Monoclinic Sb4S2TeSeI4 from first principles

This crystal was built from Sb2SSeI2 (Pmn21; itself made from SbSeI by substitution) by making a 1 + 1 superlattice of Se and Te (001) planes (on the ordered crystal's own axes).

Method
Structure relaxed by PBE+D3(BJ) in the program VASP. Also run on that structure: the hybrid PBE0@PBE (GPAW).

Computing times, on virtual CPUs of a shared server
Method | k-points | One run
PBE+D3(BJ) (VASP) | 6×3×3 | not given
PBE0@PBE (GPAW) | 4×2×2 | 5.7 min on 4 CPUs
One run is the wall time to compute the 12-atom cell from scratch, at fixed geometry with those k-points, plus any analysis of its bands, orbitals and charges, which differs between methods.

Spin-orbit coupling is left out of the properties listed below, though the crystal holds I and Te. The formation energy's elemental references include the I2 molecule and the S8 molecule.

Structure
The crystal is monoclinic, Pm (No. 6), with a = 8.669 Å, b = 4.110 Å, c = 10.358 Å, β = 90.9°. Its sites are S 1a (0.905, 0, 0.9571), 1b (0.097, 1/2, 0.4545); Te 1b (0.562, 1/2, 0.0533); Se 1a (0.420, 0, 0.5543); Sb 1a (0.124, 0, 0.6223), 1a (0.637, 0, 0.8602), 1b (0.369, 1/2, 0.3768), 1b (0.879, 1/2, 0.1262); I 1a (0.752, 0, 0.3282), 1b (0.785, 1/2, 0.6641), 1a (0.222, 0, 0.1775), 1b (0.248, 1/2, 0.8256).

Stability
At 0 K, the machine-learned potential PET-MAD-S 1.6+D3(BJ) finds no imaginary vibration in a supercell of 24 atoms.

Properties
Property | Method and value
Band gap (eV) | PBE+D3(BJ) gives 1.13, PBE0@PBE gives 2.32
Formation energy (eV/atom) | PBE+D3(BJ) gives −0.472
Volume per atom (Å³) | PBE+D3(BJ) gives 30.75

In PBE+D3(BJ) the gap is indirect; the valence edge is mainly I p and Te p; the conduction edge is mainly Sb p. mBJ in the program VASP has no result, as it failed a test of convergence.